Relaxed structures from a DFT study of interstitial P in PbTiO3 (P4mm)

They can include metastable forms and reference structures, such as a clean host or a free molecule. Learned potentials proposed many of the starting structures, and made any amorphous part.

A periodic cell (O69PPb23Ti23, charge +3), relaxed in r2SCAN:
116
Lattice="-11.5269 3.8423 0 0 -11.5269 4.4826 -3.8423 7.6846 8.9651" pbc="T T T"
Pb -11.534 3.839 0.086
O -3.796 -1.867 1.624
O -9.614 0.033 1.627
O -5.741 0.033 1.608
O -7.682 1.924 1.644
O -1.89 0.052 1.686
O -11.503 1.982 1.693
O -3.857 1.974 1.678
O -9.53 3.888 1.747
Ti -9.62 -1.883 1.992
Ti -5.714 -1.887 1.979
Ti -1.899 -1.912 2.121
Ti -9.583 1.904 2.126
Ti -5.781 1.9 2.118
Ti -1.955 1.934 2.153
Pb -7.666 -3.818 3.461
O -5.792 -1.976 3.746
O -9.536 -5.683 3.803
O -5.806 -5.679 3.783
O -9.535 -1.964 3.757
O -1.903 -5.744 3.888
O -1.945 -1.978 3.89
O -9.548 1.835 3.89
O -5.805 1.832 3.879
O -1.965 1.891 3.912
O -9.705 5.662 4.057
Pb -7.687 -7.711 4.515
Pb -3.848 -7.699 4.54
Pb -11.582 -3.863 4.509
Pb -3.774 -3.86 4.487
Pb -7.677 0.029 4.505
Pb -11.5 -0.019 4.56
Pb -3.835 -0.015 4.571
Pb -11.547 3.803 4.645
Pb -7.677 3.821 4.635
Pb -3.821 3.811 4.635
P -7.684 -3.872 6.006
O -1.96 -7.664 6.13
O -1.872 -3.895 6.12
O -7.671 1.89 6.149
O -5.84 -7.648 6.21
O -3.879 -5.679 6.211
O -11.496 -5.642 6.236
O -3.877 -2.069 6.201
O -11.478 -2.024 6.224
O -9.508 -0.069 6.211
O -5.83 -0.071 6.212
O -11.498 1.846 6.198
O -3.865 1.842 6.173
O -13.482 3.771 6.194
O -9.601 3.803 6.229
O -5.752 3.813 6.237
O -11.555 5.71 6.231
O -7.677 5.745 6.215
O -13.462 7.661 6.227
O -7.688 -5.516 6.44
O -9.318 -3.859 6.448
O -6.046 -3.868 6.436
O -7.678 -2.212 6.411
Ti -1.92 -5.788 6.632
Ti -1.902 -1.984 6.625
Ti -9.572 1.904 6.646
Ti -5.767 1.917 6.646
Ti -13.47 5.739 6.646
Ti -9.61 5.748 6.632
Ti -5.731 5.764 6.637
Ti -9.707 -5.859 6.788
Ti -5.669 -5.867 6.77
Ti -9.683 -1.855 6.774
Ti -5.672 -1.859 6.757
O -13.466 -1.961 8.381
O -13.469 1.844 8.375
O -9.546 1.874 8.399
O -5.767 1.901 8.399
O -13.493 5.764 8.4
O -9.572 5.784 8.39
O -5.698 5.82 8.402
O -13.442 9.701 8.414
O -5.675 -5.871 8.52
O -9.669 -1.871 8.522
O -5.692 -1.868 8.506
Pb -11.511 3.85 8.929
Pb -11.549 0.002 9.048
Pb -3.831 0.023 9.028
Pb -7.646 3.862 8.998
Pb -3.859 3.88 9.03
Pb -11.512 7.703 8.977
Pb -7.643 7.717 9.02
Pb -11.556 -3.856 9.139
Pb -3.84 -3.866 9.084
Pb -7.652 0.006 9.076
Pb -7.685 -3.841 9.254
O -11.518 1.896 10.52
O -13.472 3.845 10.508
O -9.543 3.857 10.485
O -11.513 5.822 10.477
O -13.46 -0.015 10.641
O -9.587 0.003 10.646
O -7.649 1.927 10.624
O -3.849 1.953 10.612
O -5.748 3.872 10.645
O -3.828 -5.78 10.69
O -9.622 -3.847 10.702
O -5.755 -3.842 10.699
O -11.543 -1.916 10.697
O -7.676 -1.924 10.707
O -3.841 -1.929 10.658
O -5.739 0.016 10.685
Ti -13.467 1.907 11.005
Ti -9.563 1.91 10.983
Ti -13.448 -1.91 11.133
Ti -9.62 -1.888 11.101
Ti -5.739 -1.887 11.103
Ti -5.746 1.94 11.079
O -9.63 -1.822 12.869
O -5.716 -1.839 12.879

A periodic cell (O69PPb23Ti23, charge +5), relaxed in r2SCAN:
116
Lattice="-11.5269 3.8423 0 0 -11.5269 4.4826 -3.8423 7.6846 8.9651" pbc="T T T"
O -5.824 0.027 1.636
O -3.85 -1.806 1.693
O -9.688 0.012 1.688
O -3.823 1.821 1.696
O -7.697 2.028 1.693
O -1.603 0.005 1.881
O -11.527 2.235 1.887
O -9.916 3.842 1.885
Ti -9.623 -1.948 2.122
Ti -5.818 -1.899 2.124
Ti -5.762 1.922 2.14
P -11.523 3.843 2.105
Ti -2.064 -2.041 2.161
Ti -9.477 1.79 2.173
Ti -2.046 2.047 2.193
O -9.603 -5.79 3.892
O -5.748 -5.8 3.884
O -1.865 -5.803 3.878
O -9.649 -1.975 3.885
O -2.014 -1.997 3.911
O -5.816 -1.937 3.884
O -9.525 1.842 3.921
O -5.768 1.909 3.893
O -2.004 1.985 3.94
O -9.517 5.833 3.941
Pb -7.545 -7.669 4.455
Pb -3.832 -7.628 4.525
Pb -11.514 -3.717 4.475
Pb -3.86 -3.852 4.61
Pb -7.627 -3.79 4.554
Pb -11.523 0.01 4.577
Pb -7.659 -0.03 4.616
Pb -3.878 -0.02 4.585
Pb -7.667 3.819 4.57
Pb -3.868 3.866 4.599
Pb -11.532 3.829 4.81
O -5.692 -7.705 6.137
O -11.526 1.965 6.115
O -13.42 3.832 6.102
O -9.642 3.844 6.102
O -11.532 5.714 6.096
O -1.834 -7.697 6.203
O -7.672 -5.876 6.197
O -3.802 -5.788 6.187
O -9.674 -3.861 6.201
O -5.78 -3.879 6.193
O -1.901 -3.838 6.196
O -7.703 -1.968 6.197
O -11.516 -1.912 6.157
O -3.859 -1.933 6.208
O -9.612 0.005 6.218
O -5.785 -0.021 6.216
O -7.681 1.94 6.202
O -3.852 1.903 6.187
O -5.749 3.83 6.194
O -7.688 5.756 6.197
O -13.428 7.682 6.186
O -11.519 -6.074 6.384
Ti -5.71 -5.788 6.649
Ti -1.954 -1.944 6.626
Ti -9.572 1.905 6.621
Ti -5.765 1.904 6.641
Ti -5.794 5.721 6.633
Ti -13.486 5.783 6.586
Ti -9.589 5.802 6.587
Ti -1.889 -5.733 6.653
Ti -9.456 -5.641 6.674
Ti -9.612 -1.894 6.654
Ti -5.779 -1.938 6.667
O -5.73 -5.783 8.404
O -13.425 -1.9 8.41
O -9.613 -1.918 8.411
O -5.766 -1.949 8.426
O -13.446 1.923 8.383
O -9.582 1.97 8.383
O -5.731 1.955 8.406
O -13.476 5.782 8.35
O -9.617 5.816 8.356
O -5.736 5.792 8.398
O -13.448 9.649 8.377
Pb -3.847 3.724 8.93
Pb -7.81 7.692 8.936
Pb -11.513 -3.827 9.04
Pb -3.827 -3.84 9.001
Pb -7.692 0.012 9.049
Pb -3.838 -0.031 9.041
Pb -11.518 3.849 9.036
Pb -7.735 3.807 9.01
Pb -11.522 7.648 8.992
Pb -7.646 -3.821 9.072
Pb -11.506 0.015 9.057
O -11.508 -1.894 10.645
O -9.577 0.024 10.648
O -5.765 0.007 10.644
O -11.494 1.941 10.646
O -3.838 1.905 10.602
O -7.654 1.973 10.638
O -13.448 3.848 10.632
O -9.587 3.883 10.636
O -11.558 5.796 10.628
O -3.831 -5.723 10.729
O -9.622 -3.836 10.666
O -5.717 -3.849 10.722
O -3.831 -1.96 10.716
O -7.686 -1.932 10.655
O -13.472 0.013 10.708
O -5.679 3.865 10.653
Ti -13.393 -1.944 11.093
Ti -9.598 -1.899 11.076
Ti -5.795 -1.882 11.089
Ti -9.572 1.944 11.079
Ti -5.744 1.905 11.079
Ti -13.382 1.965 11.091
Pb -3.831 -3.819 12.553
O -9.6 -1.902 12.85
O -5.735 -1.949 12.855

A periodic cell (O69PPb23Ti23, atomic moments summing to 0.6 μB), relaxed in r2SCAN:
116
Lattice="-11.5269 3.8423 0 0 -11.5269 4.4826 -3.8423 7.6846 8.9651" pbc="T T T"
Pb -0.027 -0.037 0.021
O -9.597 3.797 1.402
O -9.599 0.04 1.619
O -3.833 -1.913 1.655
O -5.745 0.02 1.666
O -1.902 0.012 1.663
O -11.534 1.926 1.672
O -7.654 1.932 1.656
O -3.831 1.938 1.677
Ti -9.607 -1.855 2.077
Ti -5.744 -1.9 2.08
Ti -1.92 -1.91 2.088
Ti -5.743 1.933 2.107
Ti -1.901 1.939 2.08
Ti -9.594 1.987 2.063
O -5.731 -1.873 3.848
O -9.603 -1.738 3.822
O -1.86 1.897 3.846
O -9.591 2.047 3.832
O -9.596 -5.778 3.941
O -5.694 -5.768 3.868
O -1.959 -5.707 3.865
O -1.928 -1.897 3.864
O -5.749 1.936 3.88
P -9.623 5.375 3.996
Pb -11.595 -3.725 4.441
Pb -7.599 -3.738 4.431
Pb -7.64 -7.724 4.497
Pb -3.844 -7.66 4.572
Pb -3.83 -3.839 4.57
Pb -11.521 0.02 4.569
Pb -7.7 0.016 4.56
Pb -3.872 0.003 4.592
Pb -11.746 3.706 4.617
Pb -7.506 3.7 4.624
Pb -3.823 3.823 4.618
O -9.6 -3.687 5.671
O -11.529 -5.713 6.015
O -7.665 -5.734 6.005
O -5.765 -7.675 6.146
Ti -9.598 -5.661 6.132
O -5.768 -3.827 6.147
O -11.552 -1.895 6.12
O -7.664 -1.895 6.117
O -9.607 0.016 6.106
O -1.927 -7.654 6.157
O -3.848 -5.745 6.167
O -1.943 -3.839 6.185
O -3.847 -1.929 6.183
O -5.737 -0.007 6.175
O -11.55 1.895 6.234
O -7.664 1.885 6.231
O -3.835 1.903 6.185
O -13.487 3.82 6.239
O -5.723 3.818 6.231
O -13.487 7.668 6.217
O -11.562 5.749 6.34
O -7.654 5.757 6.311
O -9.596 3.799 6.36
Ti -9.607 -1.902 6.526
Ti -5.777 -5.752 6.583
Ti -1.932 -5.759 6.626
Ti -5.763 -1.924 6.624
Ti -1.955 -1.955 6.693
Ti -9.611 1.928 6.677
Ti -5.732 1.884 6.682
Ti -9.609 5.729 6.684
Ti -13.438 5.756 6.707
Ti -5.784 5.758 6.681
O -9.572 -4.685 7.832
O -5.825 -5.791 8.345
O -9.613 -1.917 8.289
O -13.443 -1.932 8.395
O -5.773 -1.935 8.389
O -9.619 1.842 8.439
O -13.483 1.884 8.449
O -5.737 1.875 8.435
O -5.744 5.742 8.441
O -13.473 9.564 8.37
O -13.486 5.753 8.47
O -9.596 5.772 8.474
Pb -7.702 3.858 9.048
Pb -11.512 7.692 9.046
Pb -7.685 7.699 9.046
Pb -3.837 -3.854 9.111
Pb -11.607 -3.764 9.117
Pb -7.58 -3.757 9.114
Pb -11.506 -0.003 9.084
Pb -7.701 -0.008 9.059
Pb -3.842 -0.001 9.106
Pb -11.52 3.854 9.094
Pb -3.834 3.857 9.054
O -3.853 -5.773 10.645
O -9.603 -0.025 10.649
O -7.687 1.909 10.609
O -9.605 3.837 10.642
O -5.777 3.852 10.633
O -11.517 5.78 10.633
O -9.607 -3.852 10.682
O -5.721 -3.838 10.734
O -11.534 -1.915 10.682
O -7.677 -1.915 10.672
O -3.834 -1.91 10.699
O -13.468 0.005 10.682
O -5.761 0.002 10.673
O -11.532 1.904 10.677
O -3.852 1.932 10.655
O -13.44 3.845 10.7
Ti -9.596 -1.954 11.12
Ti -13.472 -1.921 11.108
Ti -5.755 -1.901 11.143
Ti -13.441 1.934 11.125
Ti -9.589 1.907 11.08
Ti -5.78 1.948 11.064
O -9.575 -1.941 12.876
O -5.806 -1.893 12.892

A periodic cell (O69PPb23Ti23, charge +4, atomic moments summing to 0.7 μB), relaxed in r2SCAN:
116
Lattice="-11.5269 3.8423 0 0 -11.5269 4.4826 -3.8423 7.6846 8.9651" pbc="T T T"
Pb -0.028 -0.012 0.058
O -3.804 -1.882 1.64
O -9.609 0.026 1.645
O -5.755 0.026 1.622
O -7.684 1.92 1.627
O -1.899 0.05 1.666
O -11.5 1.983 1.675
O -3.867 1.968 1.658
O -9.523 3.887 1.704
Ti -9.633 -1.872 2.038
Ti -5.707 -1.876 2.022
Ti -1.895 -1.904 2.107
Ti -9.584 1.913 2.111
Ti -5.785 1.905 2.103
Ti -1.964 1.943 2.125
Pb -7.678 -3.82 3.434
O -9.548 -5.69 3.829
O -5.802 -5.686 3.809
O -9.539 -1.963 3.8
O -5.794 -1.971 3.785
O -1.912 -5.742 3.874
O -1.925 -1.97 3.876
O -9.55 1.863 3.874
O -5.806 1.854 3.866
O -1.972 1.898 3.884
O -9.691 5.687 3.965
Pb -7.691 -7.746 4.459
Pb -3.839 -7.704 4.511
Pb -11.613 -3.844 4.463
Pb -3.751 -3.841 4.455
Pb -11.517 0.023 4.535
Pb -7.67 0.07 4.477
Pb -3.807 0.017 4.553
Pb -11.537 3.82 4.62
Pb -7.68 3.836 4.61
Pb -3.83 3.816 4.617
P -7.683 -3.844 6.047
O -1.971 -7.657 6.11
O -1.864 -3.877 6.113
O -7.672 1.911 6.144
O -5.846 -7.651 6.171
O -3.871 -5.665 6.177
O -11.511 -5.636 6.193
O -3.857 -2.054 6.19
O -11.493 -2.016 6.187
O -9.511 -0.042 6.194
O -5.834 -0.048 6.195
O -11.491 1.867 6.186
O -3.864 1.853 6.171
O -13.474 3.786 6.184
O -9.602 3.822 6.21
O -5.755 3.829 6.219
O -11.55 5.722 6.211
O -7.682 5.76 6.197
O -13.466 7.661 6.211
O -7.687 -5.471 6.333
O -9.308 -3.84 6.336
O -6.057 -3.847 6.33
O -7.678 -2.216 6.336
Ti -1.921 -5.773 6.61
Ti -1.886 -1.967 6.626
Ti -9.57 1.925 6.644
Ti -5.769 1.932 6.642
Ti -13.466 5.742 6.646
Ti -9.617 5.75 6.637
Ti -5.74 5.764 6.633
Ti -9.723 -5.859 6.697
Ti -5.658 -5.87 6.686
Ti -9.708 -1.825 6.708
Ti -5.645 -1.831 6.701
O -5.688 -5.843 8.436
O -13.459 -1.941 8.361
O -5.694 -1.865 8.45
O -13.443 1.872 8.381
O -9.565 1.907 8.4
O -5.767 1.917 8.397
O -13.468 5.752 8.404
O -9.599 5.768 8.397
O -5.709 5.807 8.397
O -13.432 9.669 8.397
O -9.679 -1.87 8.455
Pb -11.517 3.848 8.921
Pb -3.826 0.021 9.047
Pb -7.654 3.863 9.018
Pb -3.855 3.877 9.025
Pb -11.52 7.69 8.995
Pb -7.657 7.715 9.014
Pb -11.56 -3.861 9.107
Pb -3.843 -3.87 9.066
Pb -11.547 0.003 9.06
Pb -7.661 0.006 9.056
Pb -7.691 -3.851 9.233
O -13.454 -0.014 10.645
O -9.597 -0.001 10.644
O -11.521 1.942 10.605
O -7.658 1.94 10.622
O -3.847 1.936 10.623
O -13.426 3.845 10.595
O -9.599 3.857 10.573
O -5.741 3.872 10.637
O -11.518 5.766 10.574
O -3.836 -5.767 10.674
O -9.618 -3.851 10.674
O -5.762 -3.84 10.673
O -11.544 -1.922 10.673
O -7.686 -1.928 10.67
O -3.846 -1.918 10.653
O -5.755 0.017 10.665
Ti -13.484 1.889 11.033
Ti -9.558 1.901 11.011
Ti -13.454 -1.926 11.116
Ti -9.627 -1.905 11.086
Ti -5.755 -1.891 11.081
Ti -5.751 1.942 11.066
O -9.641 -1.855 12.852
O -5.741 -1.845 12.856

A periodic cell (O36PPb12Ti12, charge -1), relaxed in r2SCAN:
61
Lattice="7.6846 -3.8423 4.4826 3.8423 7.6846 -4.4826 -3.8423 7.6846 4.4826" pbc="T T T"
O 3.846 5.711 -2.658
Ti 5.733 5.742 -2.317
O 1.89 7.698 -1.888
O 1.952 1.892 -0.494
O 5.784 5.769 -0.546
O 1.889 9.881 -0.514
O 1.938 5.54 -0.443
Pb 7.446 3.86 -0.086
Pb 3.734 7.565 -0.064
Pb 7.795 7.57 0.015
Pb -0.001 7.673 0.045
Pb 3.703 11.615 -0.044
Pb 0.001 3.811 0.072
Pb 3.765 3.812 0.08
Pb -0.011 11.493 0.106
O 9.587 2.953 0.394
O 3.783 9.567 1.376
Ti 5.74 9.629 1.527
O -0.023 5.73 1.626
O 7.717 5.687 1.648
O 1.93 7.636 1.555
O 5.797 7.65 1.621
O 1.92 -0.036 1.667
O -0.037 1.833 1.686
O 3.836 1.88 1.697
O 1.886 3.774 1.692
O 5.771 3.794 1.691
O 3.846 5.692 1.686
O 5.693 -0.041 1.754
O 7.665 1.813 1.799
O 0.013 9.517 1.777
O 1.979 11.518 1.8
Ti 1.897 5.737 2.047
Ti 1.945 9.57 2.035
Ti 1.913 1.875 2.107
Ti 5.777 5.775 2.073
Ti 5.779 1.905 2.171
Ti 9.581 1.938 2.218
Ti 9.593 5.691 2.236
O -2.024 5.712 3.79
O 1.842 5.771 3.804
O 5.79 5.795 3.842
P 5.722 9.393 3.816
O 2.057 9.459 3.81
O 5.715 -2.038 3.862
O 1.916 1.863 3.882
O 5.792 1.938 3.927
Pb -3.647 7.73 4.399
Pb 3.945 3.947 4.495
Pb 3.791 7.631 4.557
Pb 0.062 7.661 4.585
O 3.881 1.931 5.866
O 1.888 3.835 6.008
O 5.741 -0.022 6.095
O 5.742 3.84 6.143
O -0.028 5.737 6.126
O 3.837 5.658 6.269
O 5.765 7.599 6.335
Ti 5.722 1.893 6.485
Ti 1.914 5.722 6.595
Ti 5.795 5.764 6.684

A periodic cell (O36PPb12Ti12, charge +5), relaxed in HSE06:
61
Lattice="7.6846 -3.8423 4.4826 3.8423 7.6846 -4.4826 -3.8423 7.6846 4.4826" pbc="T T T"
O 3.837 6.079 -2.548
O 2.233 7.688 -2.546
O 5.444 7.686 -2.547
O 3.84 9.291 -2.529
Ti 5.899 5.643 -2.31
P 3.841 7.684 -2.326
O 1.894 1.888 -0.6
O 5.875 5.619 -0.585
O 1.802 5.649 -0.542
O 1.797 9.719 -0.539
Pb 7.609 3.805 0.019
Pb -0.032 3.9 0.049
Pb 3.859 3.854 0.075
Pb -0.023 7.676 0.099
Pb 7.67 7.724 0.08
Pb 3.892 11.51 0.068
Pb 3.841 7.665 0.344
O 5.816 0.039 1.634
O 3.823 5.776 1.605
O 5.716 7.65 1.601
O 1.976 7.686 1.613
O 3.834 9.588 1.575
O 3.825 1.819 1.732
O 7.702 2 1.72
O 5.706 3.81 1.68
O 7.693 5.685 1.719
O 0.004 5.805 1.717
O -0.002 9.565 1.69
O 1.865 11.549 1.688
O 1.853 3.825 1.766
Ti 5.763 5.696 2.119
Ti 1.884 5.76 2.134
Ti 1.882 9.619 2.086
Ti 5.767 9.603 2.081
Ti 9.472 1.801 2.22
Ti 5.764 1.914 2.165
Ti 2.057 2.043 2.231
Ti 9.47 5.883 2.225
O 5.814 -1.91 3.845
O 5.771 5.783 3.839
O 1.946 9.604 3.815
O 5.783 9.627 3.803
O 5.798 1.866 3.888
O -1.948 5.804 3.894
O 1.937 5.842 3.86
O 2.033 1.997 3.955
Pb 7.647 7.633 4.49
Pb 0.096 7.709 4.477
Pb 3.827 7.659 4.529
Pb 3.884 3.879 4.556
O 5.837 -0.024 6.226
O 3.855 1.898 6.228
O 1.961 3.873 6.219
O 3.866 5.769 6.218
O -0.007 5.86 6.173
O 5.846 7.714 6.202
O 5.689 3.843 6.258
Ti 1.924 5.844 6.606
Ti 5.807 5.787 6.644
Ti 5.806 1.912 6.655
Pb 3.823 3.87 8.132

A periodic cell (O36PPb12Ti12, charge +4, net moment 1 μB), relaxed in HSE06:
61
Lattice="7.6846 -3.8423 4.4826 3.8423 7.6846 -4.4826 -3.8423 7.6846 4.4826" pbc="T T T"
O 3.848 5.787 -2.9
Ti 5.79 5.776 -2.421
Pb 3.783 3.835 -1.02
O 1.991 1.998 -0.756
O 1.991 5.717 -0.738
O 5.69 5.69 -0.7
O 1.952 9.489 -0.591
Pb 11.485 3.824 0.022
Pb 7.695 3.864 -0.002
Pb 0.014 11.548 0.01
Pb -0.009 7.66 0.097
Pb 3.833 7.663 0.06
Pb 7.672 7.651 0.137
Pb 3.82 11.505 0.107
P 3.819 3.817 1.592
O 9.624 3.87 1.588
O 0.002 9.569 1.614
O 1.884 11.513 1.622
O 1.993 0.032 1.667
O 5.672 0.03 1.688
O 0.014 1.967 1.722
O 7.623 2.013 1.689
O 0.01 5.631 1.726
O 1.96 7.611 1.719
O 3.825 9.586 1.681
O 7.621 5.644 1.776
O 5.646 7.613 1.813
O 3.819 2.19 1.869
O 2.197 3.812 1.896
O 5.433 3.818 1.9
O 3.813 5.441 1.886
Ti 9.582 1.974 2.025
Ti 1.942 9.576 2.076
Ti 1.794 1.787 2.235
Ti 5.845 1.791 2.219
Ti 9.593 5.723 2.17
Ti 1.783 5.832 2.246
Ti 5.705 9.596 2.168
Ti 5.839 5.831 2.289
O 5.729 -1.898 3.837
O 1.84 9.681 3.796
O 5.831 1.74 3.944
O -1.897 5.773 3.861
O 5.692 9.668 3.901
O 1.811 1.751 3.955
O 5.8 5.775 4.011
O 1.8 5.852 3.962
Pb 7.605 -0.066 4.525
Pb -0.043 7.67 4.476
Pb 3.824 7.671 4.567
Pb 3.791 3.775 4.749
O 5.737 3.778 6.145
O -0.017 5.738 6.136
O 3.797 5.763 6.127
O 5.755 7.71 6.081
O 5.694 -0.069 6.193
O 3.793 1.855 6.21
O 1.9 3.82 6.198
Ti 5.723 5.722 6.483
Ti 5.736 1.858 6.621
Ti 1.867 5.753 6.584

A periodic cell (O36PPb12Ti12, charge +3), relaxed in HSE06:
61
Lattice="7.6846 -3.8423 4.4826 3.8423 7.6846 -4.4826 -3.8423 7.6846 4.4826" pbc="T T T"
O 3.847 5.843 -2.994
Ti 5.787 5.777 -2.468
Pb 3.797 3.849 -1.004
O 2.002 2.003 -0.805
O 1.976 5.724 -0.782
O 5.704 5.702 -0.745
O 1.974 9.448 -0.594
Pb 11.497 3.846 0.001
Pb 7.674 3.863 0.012
Pb 0.007 11.556 0.008
Pb -0.052 3.768 0.072
Pb 0.024 7.636 0.087
Pb 3.84 7.628 0.091
Pb 3.823 11.512 0.084
Pb 7.665 7.622 0.173
P 3.816 3.803 1.536
O 0.013 9.534 1.53
O 1.943 11.517 1.523
O 9.612 3.878 1.557
O 1.995 0.042 1.659
O 5.676 0.046 1.705
O 0.026 1.955 1.739
O 7.601 2.037 1.69
O 0.03 5.613 1.733
O 1.959 7.599 1.728
O 3.824 9.564 1.658
O 7.61 5.638 1.802
O 5.642 7.599 1.838
O 3.821 2.149 1.942
O 3.81 5.459 1.942
Ti 9.578 1.968 1.982
O 2.189 3.798 1.991
O 5.435 3.809 1.994
Ti 1.934 9.588 2.027
Ti 9.598 5.712 2.172
Ti 5.694 9.595 2.158
Ti 1.814 1.787 2.286
Ti 5.829 1.804 2.282
Ti 1.808 5.819 2.291
Ti 5.815 5.809 2.338
O 1.838 9.703 3.747
O 5.716 -1.881 3.831
O -1.872 5.802 3.846
O 5.653 9.689 3.886
O 1.809 1.705 4.005
O 5.851 1.71 4.008
O 1.788 5.872 4.006
O 5.775 5.765 4.055
Pb -0.038 7.712 4.494
Pb 3.799 7.706 4.555
Pb 3.791 3.778 4.755
O 5.69 7.727 5.992
O 5.749 3.774 6.136
O -0.017 5.76 6.118
O 3.789 5.759 6.128
O 5.705 -0.08 6.213
O 3.793 1.85 6.229
O 1.879 3.821 6.198
Ti 5.73 5.737 6.434
Ti 5.748 1.864 6.611
Ti 1.864 5.764 6.579

A periodic cell (O36PPb12Ti12, charge +1), relaxed in HSE06:
61
Lattice="7.6846 -3.8423 4.4826 3.8423 7.6846 -4.4826 -3.8423 7.6846 4.4826" pbc="T T T"
O 3.839 5.819 -2.593
P 3.808 7.531 -2.614
Ti 5.898 5.679 -2.237
O 1.923 1.913 -0.688
O 1.92 9.641 -0.561
O 1.862 5.685 -0.523
O 5.851 5.69 -0.511
Pb 0.007 3.83 0.15
Pb 0.018 7.683 0.123
Pb 7.693 7.689 0.131
Pb 0.019 11.525 0.077
Pb 3.862 11.516 0.116
Pb 3.849 3.848 0.198
Pb 7.68 3.826 0.163
Pb 3.842 7.694 0.195
O 5.738 0.007 1.647
O 3.803 1.905 1.739
O 7.656 1.872 1.727
O -0.013 2.067 1.736
O 5.773 3.815 1.728
O -0.012 5.725 1.702
O 7.726 5.699 1.708
O 0.011 9.636 1.652
O 1.882 11.556 1.712
O 1.935 -0.053 1.813
O 1.93 3.839 1.756
O 9.61 3.756 1.809
O 3.851 5.72 1.816
O 1.854 7.689 1.776
O 5.842 7.678 1.752
O 3.832 9.666 1.758
Ti 5.765 9.605 2.091
Ti 9.467 1.814 2.239
Ti 5.728 1.908 2.172
Ti 1.912 1.973 2.22
Ti 1.913 5.782 2.191
Ti 5.777 5.763 2.177
Ti 9.582 5.828 2.199
Ti 1.912 9.608 2.173
O 5.819 -1.956 3.8
O -1.989 5.847 3.816
O 5.88 9.694 3.809
O 1.868 1.922 3.946
O 5.762 1.879 3.891
O 1.873 5.809 3.915
O 5.847 5.802 3.898
O 1.874 9.631 3.895
Pb 3.855 3.852 4.554
Pb -0.033 7.71 4.608
Pb 3.804 7.673 4.555
O 3.866 5.831 6.047
O 3.851 1.948 6.064
O 1.927 3.865 6.063
O 5.808 3.861 6.078
O 5.803 7.708 6.135
O 5.699 0.003 6.209
O 0.017 5.746 6.188
Ti 5.811 5.784 6.546
Ti 5.775 1.933 6.574
Ti 1.943 5.786 6.554
Pb 3.851 3.909 8.282

A periodic cell (O36PPb12Ti12, net moment 1 μB), relaxed in HSE06:
61
Lattice="7.6846 -3.8423 4.4826 3.8423 7.6846 -4.4826 -3.8423 7.6846 4.4826" pbc="T T T"
O 3.835 5.75 -2.833
Ti 5.752 5.842 -2.395
O 1.914 5.93 -0.712
O 5.77 5.945 -0.666
O 1.999 9.493 -0.623
O 1.939 1.922 -0.517
Pb 11.497 3.79 0.031
Pb 3.926 3.946 0.011
Pb 7.673 3.842 0.116
Pb 7.833 7.536 0.174
Pb 3.637 7.57 0.173
Pb -0.032 7.685 0.182
Pb -0.006 11.492 0.184
Pb 3.766 11.549 0.236
O 1.917 3.976 1.198
O 1.923 -0.059 1.423
O 0.003 1.935 1.544
O 3.844 1.939 1.531
O 7.669 1.92 1.65
O 5.761 3.858 1.645
O 9.629 3.851 1.593
O 5.755 -0.019 1.676
Ti 1.921 2.011 1.677
O -0.024 5.718 1.684
O 3.838 5.73 1.734
O 7.708 5.718 1.73
O 1.865 7.64 1.738
O -0.01 9.585 1.751
O 1.893 11.504 1.782
O 5.791 7.628 1.879
O 3.808 9.545 1.883
Ti 5.725 1.933 2.068
Ti 9.59 1.942 2.052
Ti 1.897 5.714 2.142
Ti 9.648 5.725 2.133
Ti 5.767 5.761 2.211
Ti 5.765 9.536 2.242
Ti -1.897 9.599 2.227
Ti 1.942 9.606 2.238
O 1.975 2.997 3.335
O 5.691 1.932 3.799
O 5.714 -1.911 3.874
O 1.909 5.697 3.868
O 5.766 5.681 3.942
P 1.91 1.551 4.005
O -1.867 5.63 3.954
O 1.926 9.579 3.959
O 5.756 9.561 4
Pb 7.627 0.11 4.48
Pb 0.061 7.616 4.544
Pb 3.841 7.663 4.633
Pb 3.943 3.883 4.723
O 5.784 -0.033 6.204
O 0.008 5.751 6.174
O 3.862 5.75 6.248
O 5.76 7.662 6.224
O 1.916 3.808 6.267
O 5.797 3.827 6.316
O 3.878 1.898 6.353
Ti 1.919 5.725 6.633
Ti 5.753 1.872 6.718

A periodic cell (O36PPb12Ti12, charge -1), relaxed in HSE06:
61
Lattice="7.6846 -3.8423 4.4826 3.8423 7.6846 -4.4826 -3.8423 7.6846 4.4826" pbc="T T T"
Pb 3.815 7.642 -4.439
O 3.84 5.733 -2.818
Ti 5.763 5.835 -2.398
O 1.839 5.913 -0.746
O 5.786 5.928 -0.667
O 2.006 9.486 -0.629
O 1.931 1.903 -0.531
Pb 3.913 3.96 -0.007
Pb 7.683 3.872 0.106
Pb 3.686 7.639 0.108
Pb 7.777 7.647 0.096
Pb -0.015 7.665 0.19
Pb -0.003 11.486 0.2
Pb 3.776 11.48 0.233
O 1.914 3.985 1.132
O 1.924 -0.049 1.488
O -0.004 1.942 1.52
O 3.843 1.954 1.52
O 7.66 1.923 1.611
O 9.641 3.848 1.579
O 5.763 3.864 1.621
O 5.755 -0.023 1.687
Ti 1.907 2.045 1.718
O -0.014 5.707 1.695
O 1.846 7.635 1.749
O -0.018 9.581 1.747
O 3.839 5.707 1.764
O 7.713 5.692 1.75
O 5.803 7.632 1.808
O 1.896 11.477 1.795
Ti 5.718 1.939 2.031
Ti 9.572 1.934 2.029
O 3.789 9.511 1.971
Ti 9.624 5.745 2.122
Ti 1.919 5.722 2.154
Ti 5.771 5.756 2.193
Ti 5.769 9.533 2.239
Ti -1.915 5.697 2.285
Ti 1.934 9.585 2.269
O 1.966 3.127 3.274
O 5.686 1.949 3.768
O 5.763 -1.969 3.865
O 5.767 5.691 3.923
O 1.917 5.756 3.883
O -1.834 5.634 4.011
O 5.774 9.54 4
O 1.885 9.561 3.992
P 1.904 1.679 4.058
Pb 7.613 0.111 4.477
Pb 0.048 7.61 4.564
Pb 3.832 7.638 4.618
Pb 3.94 3.8 4.708
O 0.016 5.738 6.193
O 3.862 5.73 6.225
O 5.751 7.648 6.212
O 5.799 -0.027 6.254
O 1.915 3.79 6.279
O 5.808 3.808 6.319
O 3.911 1.887 6.432
Ti 1.928 5.708 6.631
Ti 5.779 5.736 6.7
